Computed properties of TeCrO6 (P4/mmm)

TeCrO6 was modelled from WMoO6 (P4/mmm; itself made from WO3 by substitution) by replacing W by Te, then replacing Mo by Cr.

We optimised the atoms and lattice with plane-wave PBE in VASP, keeping the symmetry. We then ran LAK (VASP) on the result. For comparison we relaxed it with the machine-learned potential MACE-MPA-0.

Computing times, on virtual CPUs of a shared server
Method | k-points | One run
PBE (VASP) | 7×7×10 | 7.1 min on 1 CPU
LAK (VASP) | 7×7×10 | 7 min on 1 CPU
MACE-MPA-0 | n/a | under 1 s on 1 CPU
One run is the wall time to compute the 8-atom cell from scratch, at fixed geometry with those k-points, plus any analysis of its bands, orbitals and charges, which differs between methods.

A machine-learned potential finds that this structure, once disturbed, distorts and gains at least 158 meV per atom. The density of states is a broadened average over interpolated bands, and can be 20% or more from the value at the Fermi level itself. The orbitals' densities at the program's own Fermi level add up to more than the PBE density of states. Two such values in three are over 10% too low, and some by half. The properties listed below are for a state with no moment on Cr.

The crystal is tetragonal (P4/mmm). Its primitive cell in POSCAR format:
TeCrO6
1.0
5.2735 0 0
0 5.2735 0
0 0 3.738
O Cr Te
6 1 1
Direct
0.7431 0.7431 0
0.2569 0.7431 0
0 0 0.5
0.2569 0.2569 0
0.7431 0.2569 0
0.5 0.5 0.5
0.5 0.5 0
0 0 0

At 0 K, MACE-MPA-0 finds it unstable, with imaginary vibration at the zone centre (down to 455i cm⁻¹).

Property | Method and value
Formation energy (eV/atom) | PBE gives −0.883
Volume per atom (Å³) | PBE gives 12.99, MACE-MPA-0 gives 13.75
Bulk modulus (GPa) | MACE-MPA-0 gives 109
Density of states at E_F (states/eV per atom) | PBE gives 0.27, LAK gives 0.21

It has no band gap in PBE, and the states at the Fermi level are mainly O p and Cr d.